Th3S3H3IBr2 (Cm)

This crystal was modelled from ThSeHBr (R3m) by replacing 33.3% of the Br by I in an ordered pattern, then replacing Se by S.

r2SCAN+D3(BJ): meta-GGA DFT (our DFT code), gave the structure
HSE06+D3(BJ): hybrid DFT (our DFT code), relaxed for itself
rVV10: plane-wave DFT (our DFT code), relaxed for itself

Computing times, on virtual CPUs of a shared AMD EPYC server
Method | k-points | One run
r2SCAN+D3(BJ) (our DFT code) | 5×5×4 | 1.8 min on 1 CPU
rVV10 (our DFT code) | 5×5×4 | 71 s on 1 CPU
r2SCAN+rVV10 (our DFT code) | 5×5×4 | 68 s on 1 CPU
MS0 (VASP) | 5×5×4 | not given
HISS (our DFT code) | 3×3×2 | 88 s on 1 CPU
HSE06+D3(BJ) (our DFT code) | 3×3×2 | 2 min on 1 CPU
One run is the wall time to compute the 12-atom cell from scratch, at fixed geometry with those k-points, plus any analysis of its bands, orbitals and charges, which differs between methods. Semilocal runs correct the energies, forces and stresses of HSE06+D3(BJ) (our DFT code) for a coarse k-mesh, and a single run's time leaves them out.

Spin-orbit coupling is left out of the properties listed below, though the crystal holds I and Th. The formation energy's elemental references include the Br2 molecule, the I2 molecule and the S8 molecule. HSE06+D3(BJ) (our DFT code): In tests on layered crystals, this functional made a layer's own lattice about 1% too small, and put the layers about 3% too close. The HSE06+D3(BJ) k-mesh is coarse, which can put its gap about 0.05 eV off.

Band gap (eV): r2SCAN+D3(BJ) gives 3.39, HSE06+D3(BJ) gives 4.09, rVV10 gives 2.90
Formation energy (eV/atom): r2SCAN+D3(BJ) gives −1.773, rVV10 gives −1.631
Volume per atom (Å³): r2SCAN+D3(BJ) gives 23.98, HSE06+D3(BJ) gives 22.55, rVV10 gives 24.20
Bulk modulus (GPa): HSE06+D3(BJ) gives 41, rVV10 gives 35

In r2SCAN+D3(BJ) the gap is indirect; the conduction edge is mainly Th f and Th d.

At 0 K, r2SCAN+D3(BJ) finds no imaginary vibration at the zone centre.

The crystal is monoclinic (Cm). Its primitive cell in extended XYZ format, in Å:
12
Lattice="-6.9622 0 -0.009 -3.4811 6.0291 -0.0045 2.3121 0 -6.8513" pbc="T T T"
H -1.166 2.019 -0.093
H -4.631 4.019 -0.094
H -8.128 6.02 -0.102
S -0.013 0.004 -5.217
S -3.494 2.005 -5.222
S -6.969 4.019 -5.257
I -2.317 4.019 -2.207
Br -5.8 6.028 -1.973
Br -5.8 2.011 -1.973
Th -4.657 0.011 -6.771
Th -1.176 1.998 -6.766
Th -4.638 4.019 -6.77